Computed properties of CuAgAs2S2 (P21/c)

This crystal was derived from CuAsS (Pnma) by making a 2 + 2 superlattice of Cu and Ag (010) planes.

How was it computed?
r2SCAN: meta-GGA DFT (VASP), gave the structure
PBEsol: plane-wave DFT (GPAW), relaxed for itself
PET-OMAD-S: machine-learned potential, relaxed for itself
SG4: plane-wave DFT (VASP), relaxed for itself

Computing times, on virtual CPUs of a shared Intel Xeon server
Method | k-points | One run
r2SCAN (VASP) | 4×3×2 | not given
r2SCAN (GPAW) | 4×3×2 | 19 min on 8 CPUs
PBEsol (GPAW) | 4×3×2 | 3.4 min on 6 CPUs
SG4 (VASP) | 4×3×2 | not given
HSE06 (VASP) | 6×4×4 | not given
PET-OMAD-S | n/a | under 1 s on 1 CPU
One run is the wall time to compute the 24-atom cell from scratch, at fixed geometry with those k-points, plus any analysis of its bands, orbitals and charges, which differs between methods. HSE06 (VASP) takes its exact exchange from every second k-point along each axis.

The formation energy's elemental references include the S8 molecule. SG4 is a GGA for solids, built on the semiclassical atom's expansion to fourth order.

Where are the atoms?
The crystal is monoclinic, P21/c (No. 14), with a = 7.824 Å, b = 5.640 Å, c = 11.533 Å, β = 92.2°. Its sites are S 4e (0.649, 0.171, 0.1460), 4e (0.114, 0.199, 0.1731); Ag 4e (0.619, 0.450, 0.3154); Cu 4e (0.109, 0.436, 0.3351); As 4e (0.371, 0.629, 0.0214), 4e (0.117, 0.153, 0.4911). Cu has 1 As at 2.41 and 3 S at 2.29 to 2.31 Å; Ag has 1 As at 2.61 and 3 S at 2.50 to 2.53 Å.

What does the calculation predict?
Property | Method and value
Formation energy (eV/atom) | r2SCAN gives −0.175, PBEsol gives −0.112, PET-OMAD-S gives −0.111, SG4 gives −0.063
Volume per atom (Å³) | r2SCAN gives 21.19, PBEsol gives 20.75, PET-OMAD-S gives 20.69, SG4 gives 20.46
Bulk modulus (GPa) | PET-OMAD-S gives 59

It has no band gap in r2SCAN.

What is known of its stability?
At 0 K, PET-OMAD-S finds no imaginary vibration in a supercell of 48 atoms.